Relaxed structures: InGaAsP

One point defect at a time was put into InGaAsP: Ga vacancy (site 2 of 3); P vacancy (next to 4 Ga); Ga-on-As antisite (next to 4 Ga). The perfect cell has 24 atoms. Its lattice was held, and the atoms relaxed.

InGaAsP (Pmm2), relaxed in PBEsol:
{"group": "Pmm2", "cell": {"a": 4.064, "b": 4.073, "c": 17.363}, "sites": [["As", "1a", 0, 0, 0.0895], ["As", "1a", 0, 0, 0.4228], ["As", "1a", 0, 0, 0.7307], ["Ga", "1b", 0, 0.5, 0.343], ["Ga", "1b", 0, 0.5, 0.6516], ["Ga", "1c", 0.5, 0, 0.5028], ["In", "1b", 0, 0.5, 0.9972], ["In", "1c", 0.5, 0, 0.182], ["In", "1c", 0.5, 0, 0.8238], ["P", "1d", 0.5, 0.5, 0.2692], ["P", "1d", 0.5, 0.5, 0.577], ["P", "1d", 0.5, 0.5, 0.9103]]}

A neutral Ga vacancy (site 2 of 3) in InGaAsP (Pmm2), 24-atom cell, relaxed in PBEsol:
23
Lattice="4.0729 0 -4.0641 -4.0729 0 -4.0641 0 17.3633 -4.0641" pbc="T T T"
As 0 15.772 -10.145
As 0 9.815 -10.035
In 0 3.159 -8.128
P -2.063 12.577 -8.128
P 2.063 12.577 -8.128
In 0 14.093 -8.128
As 0 9.815 -6.221
In -2.036 0.052 -6.096
In 2.036 0.052 -6.096
As 0 4.797 -6.076
Ga -2.036 6.236 -6.096
Ga 2.036 6.236 -6.096
Ga -2.036 11.241 -6.096
Ga 2.036 11.241 -6.096
As 0 15.772 -6.111
P -2.046 1.598 -4.064
P 2.046 1.598 -4.064
In 0 3.122 -4.064
P -2.08 7.522 -4.064
P 2.08 7.522 -4.064
Ga 0 8.622 -4.064
In 0 14.146 -4.064
As 0 4.797 -2.052

A neutral P vacancy (next to 4 Ga) in InGaAsP (Pmm2), 24-atom cell, relaxed in PBEsol:
23
Lattice="4.0729 0 -4.0641 -4.0729 0 -4.0641 0 17.3633 -4.0641" pbc="T T T"
As -0.031 15.818 -10.225
Ga 0.013 8.432 -8.411
P -2.051 12.637 -8.26
P 2.021 12.618 -8.299
In -0.006 14.175 -8.215
In -0.005 3.164 -7.985
As 0.044 9.882 -6.355
As 3.999 9.882 -6.355
Ga -2.051 11.262 -6.287
Ga 2.021 11.366 -6.244
As 0.001 15.818 -6.161
In -2.051 0.11 -6.05
In 2.021 0.063 -6.036
As -0.201 4.863 -5.937
Ga -2.051 6.816 -5.48
Ga 2.021 5.592 -5.391
Ga -0.043 8.432 -4.347
In -0.024 14.175 -4.151
P -2.051 1.621 -3.975
P 2.021 1.637 -4.014
In -0.025 3.164 -3.921
P 2.021 7.323 -3.849
As 0.171 4.863 -1.873

A neutral Ga-on-As antisite (next to 4 Ga) in InGaAsP (Pmm2), 24-atom cell, spin-polarized, relaxed in PBEsol:
24
Lattice="4.0729 0 -4.0641 -4.0729 0 -4.0641 0 17.3633 -4.0641" pbc="T T T"
As 0 10.014 -10.16
As 0 15.806 -10.16
In 0 3.051 -8.139
Ga 0 8.609 -8.128
P -2.036 12.71 -8.128
P 2.036 12.71 -8.128
In 0 14.228 -8.109
In -2.023 0.06 -6.096
In 2.023 0.06 -6.096
As 0 4.647 -6.096
Ga -2.023 6.028 -6.096
Ga 2.023 6.028 -6.096
Ga 0 10.016 -6.096
Ga -2.043 11.427 -6.096
Ga 2.043 11.427 -6.096
As 0 15.852 -6.096
P -2.036 1.56 -4.064
P 2.036 1.56 -4.064
In 0 3.051 -4.053
P -2.036 7.318 -4.064
P 2.036 7.318 -4.064
Ga 0 8.609 -4.064
In 0 14.228 -4.084
As 0 4.679 -2.032
